Relaxed structures: Ba2TiNbO6

The amount of Cl in Ba2TiNbO6 was varied, by putting it in place of one O atom (next to 1 Nb and 1 Ti) in cells of 20 and 10 atoms. In each cell the atoms and the lattice relaxed.

Cl substituting for O (next to 1 Nb and 1 Ti) in Ba2TiNbO6 (P4/mmm), 8.33% Cl, relaxed in PBE (VASP):
20
Lattice="0 5.7982 0 0 0 -5.7982 -8.6012 -2.8991 2.8991" pbc="T T T"
Ba -6.373 0 -2.899
Ba -2.336 0 -2.899
Nb -8.284 2.899 -2.899
O -6.329 2.899 -2.899
Ti -4.306 2.899 -2.899
O -2.13 2.899 -2.899
Nb -0.027 2.899 -2.899
O -8.5 -1.454 -1.454
O -8.5 1.454 -1.454
O -4.361 -1.439 -1.439
O -4.361 1.439 -1.439
O -6.506 0 0
Ti -4.619 0 0
Cl -2.149 0 0
Ba -6.373 2.899 0
Ba -2.336 2.899 0
O -4.361 -1.439 1.439
O -4.361 1.439 1.439
O -8.5 -1.454 1.454
O -8.5 1.454 1.454

Cl substituting for O (next to 1 Nb and 1 Ti) in Ba2TiNbO6 (P4/mmm), 16.7% Cl, relaxed in PBE (VASP):
10
Lattice="0 -2.8952 2.8952 0 2.8952 2.8952 -9.8512 0 0" pbc="T T T"
Nb -9.33 0 0
O -7.289 0 0
Ti -5.417 0 0
Cl -2.185 0 0
O -9.35 -1.448 1.448
O -5.151 -1.448 1.448
O -9.35 1.448 1.448
O -5.151 1.448 1.448
Ba -7.414 0 2.895
Ba -3.396 0 2.895
